Relaxed structures: GeS

One point defect at a time was put into a sheet of GeS: Ge vacancy; S-on-Ge antisite; Ge-on-S antisite. The perfect cell has 32 atoms. Its lattice was held, and the atoms relaxed.

A neutral Ge vacancy in a sheet of GeS, 32-atom cell, relaxed in r2SCAN:
31
Lattice="7.0685 -9.3912 0 7.0685 9.3912 0 0 0 15.6985" pbc="T T F"
Ge 9.719 -5.351 6.418
Ge 6.133 -5.258 6.545
Ge 6.237 4.133 6.545
S 7.917 -6.931 6.605
Ge 6.128 -0.912 6.57
Ge 13.311 -0.912 6.57
S 4.453 2.461 6.605
Ge 9.719 4.173 6.631
Ge 9.719 -0.814 6.666
S 7.98 2.5 6.807
S 11.459 2.5 6.807
S 4.394 -2.32 7.031
S 7.976 7.072 7.031
S 7.981 -2.391 7.093
S 11.458 -2.391 7.093
S 2.651 0.212 8.68
Ge 7.982 -7.711 8.818
S 9.719 -4.918 8.782
S 6.159 0.174 8.804
S 13.28 0.174 8.804
Ge 4.388 1.68 8.818
S 6.214 -4.818 8.895
S 9.719 0.137 8.867
S 6.156 4.573 8.895
S 9.719 4.753 8.959
Ge 7.955 1.77 9.099
Ge 11.483 1.77 9.099
Ge 4.488 -3.071 9.222
Ge 7.882 6.32 9.222
Ge 7.993 -3.29 9.312
Ge 11.446 -3.29 9.312

A neutral Ge vacancy in a sheet of GeS, 32-atom cell, relaxed in PBE:
31
Lattice="7.2702 -9.0795 0 7.2702 9.0795 0 0 0 15.6985" pbc="T T F"
Ge 9.997 -5.133 6.372
S 8.146 -6.735 6.481
S 4.577 2.344 6.481
Ge 6.296 -4.99 6.575
Ge 6.278 -0.835 6.612
Ge 13.715 -0.835 6.612
Ge 6.427 4.089 6.575
Ge 9.997 -0.694 6.703
Ge 9.997 4.084 6.655
S 8.193 2.392 6.76
S 11.8 2.392 6.76
S 4.572 -2.407 6.957
S 8.207 -2.329 7.046
S 11.786 -2.329 7.046
S 8.151 6.673 6.957
Ge 8.233 -7.365 8.728
Ge 4.49 1.714 8.728
S 9.997 -4.856 8.794
S 2.726 0.237 8.757
S 6.271 0.163 8.896
S 13.722 0.163 8.896
S 6.451 -4.756 8.987
S 9.997 0.133 8.956
S 6.272 4.323 8.987
S 9.997 4.511 9.047
Ge 8.162 1.793 9.093
Ge 11.832 1.793 9.093
Ge 4.623 -2.967 9.217
Ge 8.1 6.112 9.217
Ge 8.244 -3.167 9.307
Ge 11.749 -3.167 9.307

A neutral S-on-Ge antisite in a sheet of GeS, 32-atom cell, relaxed in r2SCAN:
32
Lattice="7.0685 -9.3912 0 7.0685 9.3912 0 0 0 15.6985" pbc="T T F"
S 2.651 -1.24 6.372
Ge 6.224 -5.491 6.484
Ge 9.719 -5.398 6.543
Ge 9.719 -0.594 6.509
Ge 9.719 3.819 6.525
Ge 6.146 3.9 6.484
Ge 6.1 -0.561 6.605
Ge 13.338 -0.561 6.605
S 4.319 -2.457 6.673
S 8.051 6.935 6.673
S 7.89 -2.188 6.764
S 11.548 -2.188 6.764
S 7.898 2.274 6.879
S 11.54 2.274 6.879
S 7.993 -6.999 6.961
S 4.377 2.393 6.961
S 6.148 -4.535 8.728
S 6.222 4.856 8.728
S 9.719 -4.517 8.795
S 9.719 -0.017 8.841
S 9.719 4.629 8.793
S 6.087 -0.025 8.916
S 13.351 -0.025 8.916
Ge 4.322 -3.044 9.06
Ge 7.919 -2.931 9.067
Ge 11.52 -2.931 9.067
Ge 8.048 6.347 9.06
Ge 7.9 1.549 9.187
Ge 11.538 1.549 9.187
Ge 7.925 -7.6 9.372
S 2.651 0.364 9.407
Ge 4.444 1.792 9.372

A neutral S-on-Ge antisite in a sheet of GeS, 32-atom cell, relaxed in PBE:
32
Lattice="7.2702 -9.0795 0 7.2702 9.0795 0 0 0 15.6985" pbc="T T F"
S 2.726 -1.227 6.287
Ge 6.421 -5.27 6.499
Ge 9.997 3.694 6.522
Ge 6.302 3.81 6.499
Ge 9.997 -5.159 6.583
S 4.418 -2.431 6.596
Ge 6.297 -0.463 6.645
Ge 9.997 -0.509 6.555
Ge 13.696 -0.463 6.645
S 8.305 6.649 6.596
S 8.12 -2.125 6.713
S 11.873 -2.125 6.713
S 8.099 2.112 6.797
S 11.895 2.112 6.797
S 8.226 -6.806 6.921
S 4.497 2.274 6.921
S 6.305 -4.404 8.788
S 9.997 4.38 8.825
S 6.418 4.676 8.788
S 9.997 -4.392 8.88
S 9.997 -0.042 8.938
Ge 4.423 -2.899 9.019
S 6.259 -0.083 8.996
S 13.734 -0.083 8.996
Ge 8.3 6.181 9.019
Ge 8.135 -2.765 9.056
Ge 11.858 -2.765 9.056
Ge 8.112 1.55 9.166
Ge 11.881 1.55 9.166
Ge 8.189 -7.315 9.369
Ge 4.534 1.764 9.369
S 2.726 0.308 9.456

A neutral Ge-on-S antisite in a sheet of GeS, 32-atom cell, relaxed in r2SCAN:
32
Lattice="7.0685 -9.3912 0 7.0685 9.3912 0 0 0 15.6985" pbc="T T F"
Ge 2.805 -0.846 6.304
Ge 13.099 -0.846 6.304
Ge 6.188 -5.309 6.535
Ge 9.716 -5.309 6.535
Ge 6.191 -0.792 6.519
Ge 9.713 -0.792 6.519
S 7.952 -6.952 6.736
S 4.476 2.534 6.774
S 11.428 2.534 6.774
Ge 6.246 4.2 6.814
Ge 9.658 4.2 6.814
S 4.503 -2.424 6.883
S 7.952 -2.355 6.916
S 11.402 -2.424 6.883
S 7.952 2.539 6.905
Ge 7.952 7.099 7.069
S 2.647 0.017 8.566
S 13.257 0.017 8.566
S 6.176 0.079 8.776
S 9.728 0.079 8.776
S 6.199 -4.691 8.887
S 9.705 -4.691 8.887
Ge 7.952 -7.804 8.961
Ge 4.37 1.652 9.015
Ge 11.534 1.652 9.015
S 6.138 4.672 9.128
S 9.766 4.672 9.128
Ge 7.952 -3.08 9.211
Ge 4.482 -3.037 9.218
Ge 11.422 -3.037 9.218
Ge 7.952 1.646 9.155
Ge 7.952 6.178 9.384

A neutral Ge-on-S antisite in a sheet of GeS, 32-atom cell, relaxed in PBE:
32
Lattice="7.2702 -9.0795 0 7.2702 9.0795 0 0 0 15.6985" pbc="T T F"
Ge 2.873 -0.795 6.283
Ge 13.485 -0.795 6.283
Ge 6.352 -5.074 6.54
Ge 10.005 -5.074 6.54
Ge 6.344 -0.723 6.531
Ge 10.014 -0.723 6.531
S 8.179 -6.741 6.659
S 4.626 2.443 6.717
S 11.732 2.443 6.717
S 4.616 -2.414 6.821
S 11.742 -2.414 6.821
S 8.179 -2.314 6.823
S 8.179 2.399 6.878
Ge 6.459 4.115 6.864
Ge 9.899 4.115 6.864
Ge 8.179 6.801 7.036
S 2.716 -0.025 8.587
S 13.642 -0.025 8.587
S 6.337 0.017 8.845
S 10.021 0.017 8.845
Ge 8.179 -7.492 8.926
S 6.377 -4.565 8.935
S 9.981 -4.565 8.935
Ge 4.488 1.646 8.997
Ge 11.87 1.646 8.997
Ge 4.604 -2.889 9.203
Ge 8.179 -2.916 9.171
Ge 11.754 -2.889 9.203
Ge 8.179 1.607 9.167
S 6.32 4.465 9.209
S 10.038 4.465 9.209
Ge 8.179 5.99 9.451
